Orthorhombic Eu2Pt2Al5Ga from first principles

This crystal was derived from EuPtGa3 (I4mm; itself made from CaPtGa3 by substitution) by replacing 83.3% of the Ga by Al in an ordered pattern.

The DFT code relaxed the cell in PBEsol, with the DFT code's soft PAW datasets, plane waves to 420 eV, Gaussian smearing of 0.1 eV. A copy was also relaxed with the machine-learned potential MACE-MPA-0.

Computing times, on virtual CPUs of a shared Intel Xeon (Granite Rapids) server
Method | k-points | One run
PBEsol | 5×6×6 | 3.6 min on 4 CPUs
MACE-MPA-0 | n/a | under 1 s on 1 CPU
One run is the wall time to compute the 10-atom cell from scratch, at fixed geometry with those k-points, plus any analysis of its bands, orbitals and charges, which differs between methods.

PBEsol: Without U the 4f levels lie too near the Fermi level. Bulk Eu2Pt2Al5Ga was computed with parallel spins. At its relaxed geometry under PBEsol, the lower of two antiparallel starts ends within 15 meV per magnetic atom, so the true order is left open.

The crystal is orthorhombic (Amm2). Its primitive cell in JSON:
{"lattice_angstrom": [[-4.2381, -4.2381, 0.0], [-4.237, 4.237, 0.0], [2.1185, -2.1185, -5.4053]], "species": ["Al", "Al", "Al", "Al", "Al", "Ga", "Eu", "Eu", "Pt", "Pt"], "fractional": [[0.7485, 0.9931, 0.4883], [0.2515, 0.4952, 0.4883], [0.7485, 0.4952, 0.4883], [0.2515, 0.9931, 0.4883], [0.0, 0.3982, 0.7963], [0.5, 0.895, 0.7899], [0.0, 0.9922, 0.9845], [0.5, 0.4901, 0.9801], [0.0, 0.6238, 0.2476], [0.5, 0.1242, 0.2484]]}

Formation energy (eV/atom): PBEsol gives −0.785, MACE-MPA-0 gives −0.785
Spin moment per atom (μB): PBEsol gives 1.37
Volume per atom (Å³): PBEsol gives 19.41, MACE-MPA-0 gives 20.09
Bulk modulus (GPa): MACE-MPA-0 gives 77

It has no band gap in PBEsol, and the states at the Fermi level are mainly Eu f and Al p.

At 0 K, MACE-MPA-0 finds no imaginary vibration in a supercell of 80 atoms. Its PBEsol energy of mixing from EuPtGa3 and EuPtAl3 in the I4mm structure is −34 meV/atom.